Relaxed structures: Zr2CN

One point defect at a time was put into Zr2CN: N vacancy (site 2 of 2); Zr vacancy (next to 5 C and 1 N); Zr vacancy (next to 6 N). The perfect cell has 48 atoms. Its lattice was held, and the atoms relaxed.

Zr2CN (P4/mmm), relaxed in PBE:
{"group": "P4/mmm", "cell": {"a": 3.288, "c": 13.992}, "sites": [["C", "1c", 0.5, 0.5, 0], ["C", "2g", 0, 0, 0.1705], ["N", "1b", 0, 0, 0.5], ["N", "2h", 0.5, 0.5, 0.3359], ["Zr", "1a", 0, 0, 0], ["Zr", "1d", 0.5, 0.5, 0.5], ["Zr", "2g", 0, 0, 0.3327], ["Zr", "2h", 0.5, 0.5, 0.1666]]}

A neutral N vacancy (site 2 of 2) in Zr2CN (P4/mmm), 48-atom cell, relaxed in PBE:
{"group": "I4mm", "cell": {"a": 6.576, "c": 27.984}, "sites": [["C", "2a", 0, 0, 0.1661], ["C", "2a", 0, 0, 0.6669], ["C", "4b", 0, 0.5, 0.1669], ["C", "8c", 0.2486, 0.2486, 0.0813], ["C", "8c", 0.2496, 0.2496, 0.2521], ["N", "2a", 0, 0, 0.3345], ["N", "2a", 0, 0, 0.4996], ["N", "2a", 0, 0, 0.8347], ["N", "4b", 0, 0.5, 0.3349], ["N", "4b", 0, 0.5, 0.4987], ["N", "8c", 0.2499, 0.2499, 0.9162], ["Zr", "2a", 0, 0, 0.0859], ["Zr", "2a", 0, 0, 0.2499], ["Zr", "2a", 0, 0, 0.4162], ["Zr", "2a", 0, 0, 0.5838], ["Zr", "2a", 0, 0, 0.75], ["Zr", "2a", 0, 0, 0.9157], ["Zr", "4b", 0, 0.5, 0.0826], ["Zr", "4b", 0, 0.5, 0.2497], ["Zr", "4b", 0, 0.5, 0.4175], ["Zr", "8c", 0.2413, 0.2413, 0.4997], ["Zr", "8c", 0.249, 0.249, 0.6666], ["Zr", "8c", 0.2494, 0.2494, 0.8334]]}

A neutral Zr vacancy (next to 5 C and 1 N) in Zr2CN (P4/mmm), 48-atom cell, relaxed in PBE:
{"group": "I4mm", "cell": {"a": 6.576, "c": 27.984}, "sites": [["C", "2a", 0, 0, 0.1625], ["C", "2a", 0, 0, 0.6664], ["C", "4b", 0, 0.5, 0.1678], ["C", "8c", 0.2436, 0.2436, 0.7526], ["C", "8c", 0.2495, 0.2495, 0.5816], ["N", "2a", 0, 0, 0.3403], ["N", "2a", 0, 0, 0.499], ["N", "2a", 0, 0, 0.8353], ["N", "2a", 0, 0, 0.9976], ["N", "4b", 0, 0.5, 0.3344], ["N", "4b", 0, 0.5, 0.4983], ["N", "8c", 0.2499, 0.2499, 0.9168], ["Zr", "2a", 0, 0, 0.0833], ["Zr", "2a", 0, 0, 0.4172], ["Zr", "2a", 0, 0, 0.5846], ["Zr", "2a", 0, 0, 0.7493], ["Zr", "2a", 0, 0, 0.9147], ["Zr", "4b", 0, 0.5, 0.0835], ["Zr", "4b", 0, 0.5, 0.2501], ["Zr", "4b", 0, 0.5, 0.4165], ["Zr", "8c", 0.2464, 0.2464, 0.1678], ["Zr", "8c", 0.2464, 0.2464, 0.33], ["Zr", "8c", 0.25, 0.25, 0.0009]]}

A neutral Zr vacancy (next to 6 N) in Zr2CN (P4/mmm), 48-atom cell, relaxed in PBE:
{"group": "I4/mmm", "cell": {"a": 6.576, "c": 27.984}, "sites": [["C", "4d", 0, 0.5, 0.25], ["C", "4e", 0, 0, 0.2505], ["C", "16m", 0.2497, 0.2497, 0.3359], ["N", "4e", 0, 0, 0.0842], ["N", "4e", 0, 0, 0.4194], ["N", "8g", 0, 0.5, 0.0808], ["N", "8h", 0.2377, 0.2377, 0.5], ["Zr", "2b", 0, 0, 0.5], ["Zr", "4c", 0, 0.5, 0], ["Zr", "4e", 0, 0, 0.1674], ["Zr", "4e", 0, 0, 0.3346], ["Zr", "8f", 0.25, 0.25, 0.25], ["Zr", "8g", 0, 0.5, 0.1661], ["Zr", "16m", 0.2439, 0.2439, 0.0819]]}
